Relaxed structures: BaH2

The crystal structure of BaH2 was changed from Pnma to fluorite or P63/mmc. The composition was held, and the atoms and the lattice relaxed within each structure's symmetry.

BaH2 (Fm-3m), relaxed in PBEsol (VASP):
{"group": "Fm-3m", "cell": {"a": 6.273}, "sites": [["Ba", "4a", 0, 0, 0], ["H", "8c", 0.25, 0.25, 0.25]]}

BaH2 (P63/mmc), unstable to distortion according to a learned potential, relaxed in PBEsol (VASP):
{"group": "P6_3/mmc", "cell": {"a": 4.407, "c": 5.858}, "sites": [["Ba", "2c", "1/3", "2/3", 0.25], ["H", "2a", 0, 0, 0], ["H", "2d", "1/3", "2/3", 0.75]]}
